Relaxed structures: Sc3Rh2Al

One point defect at a time was put into Sc3Rh2Al: Rh-on-Sc antisite (next to 4 Al, 4 Rh and 6 Sc); Rh vacancy. The perfect cell has 24 atoms. Its lattice was held, and the atoms relaxed.

Sc3Rh2Al (P4/mmm), relaxed in PBEsol:
{"group": "P4/mmm", "cell": {"a": 3.228, "c": 9.824}, "sites": [["Al", "1d", 0.5, 0.5, 0.5], ["Rh", "2h", 0.5, 0.5, 0.1631], ["Sc", "1a", 0, 0, 0], ["Sc", "2g", 0, 0, 0.3179]]}

A neutral Rh-on-Sc antisite (next to 4 Al, 4 Rh and 6 Sc) in Sc3Rh2Al (P4/mmm), 24-atom cell, relaxed in r2SCAN:
{"group": "I4mm", "cell": {"a": 6.498, "c": 19.864}, "sites": [["Al", "8c", 0.2242, 0.2242, 0.2435], ["Rh", "2a", 0, 0, 0.1682], ["Rh", "8c", 0.2423, 0.2423, 0.5828], ["Rh", "8c", 0.2441, 0.2441, 0.9192], ["Sc", "2a", 0, 0, 0.0123], ["Sc", "2a", 0, 0, 0.3473], ["Sc", "2a", 0, 0, 0.5003], ["Sc", "2a", 0, 0, 0.6611], ["Sc", "2a", 0, 0, 0.8366], ["Sc", "4b", 0, 0.5, 0.1563], ["Sc", "4b", 0, 0.5, 0.3405], ["Sc", "4b", 0, 0.5, 0.4992]]}

A neutral Rh-on-Sc antisite (next to 4 Al, 4 Rh and 6 Sc) in Sc3Rh2Al (P4/mmm), 24-atom cell, relaxed in PBEsol:
{"group": "I4mm", "cell": {"a": 6.456, "c": 19.647}, "sites": [["Al", "8c", 0.2254, 0.2254, 0.2436], ["Rh", "2a", 0, 0, 0.1662], ["Rh", "8c", 0.2416, 0.2416, 0.5829], ["Rh", "8c", 0.244, 0.244, 0.9193], ["Sc", "2a", 0, 0, 0.0126], ["Sc", "2a", 0, 0, 0.347], ["Sc", "2a", 0, 0, 0.4996], ["Sc", "2a", 0, 0, 0.6612], ["Sc", "2a", 0, 0, 0.8369], ["Sc", "4b", 0, 0.5, 0.1564], ["Sc", "4b", 0, 0.5, 0.3407], ["Sc", "4b", 0, 0.5, 0.4994]]}

A neutral Rh vacancy in Sc3Rh2Al (P4/mmm), 24-atom cell, relaxed in r2SCAN:
{"group": "I4mm", "cell": {"a": 6.498, "c": 19.864}, "sites": [["Al", "2a", 0, 0, 0.4993], ["Al", "2a", 0, 0, 0.9997], ["Al", "4b", 0, 0.5, 0.4993], ["Rh", "2a", 0, 0, 0.1648], ["Rh", "2a", 0, 0, 0.6705], ["Rh", "2a", 0, 0, 0.8325], ["Rh", "4b", 0, 0.5, 0.1695], ["Rh", "4b", 0, 0.5, 0.3317], ["Sc", "8c", 0.248, 0.248, 0.4083], ["Sc", "8c", 0.2483, 0.2483, 0.2504], ["Sc", "8c", 0.2495, 0.2495, 0.5914]]}

A neutral Rh vacancy in Sc3Rh2Al (P4/mmm), 24-atom cell, relaxed in PBEsol:
{"group": "I4mm", "cell": {"a": 6.456, "c": 19.647}, "sites": [["Al", "2a", 0, 0, 0.4996], ["Al", "2a", 0, 0, 0.9992], ["Al", "4b", 0, 0.5, 0.4992], ["Rh", "2a", 0, 0, 0.1645], ["Rh", "2a", 0, 0, 0.6705], ["Rh", "2a", 0, 0, 0.8326], ["Rh", "4b", 0, 0.5, 0.1697], ["Rh", "4b", 0, 0.5, 0.3317], ["Sc", "8c", 0.2476, 0.2476, 0.4083], ["Sc", "8c", 0.2482, 0.2482, 0.2505], ["Sc", "8c", 0.2496, 0.2496, 0.5914]]}
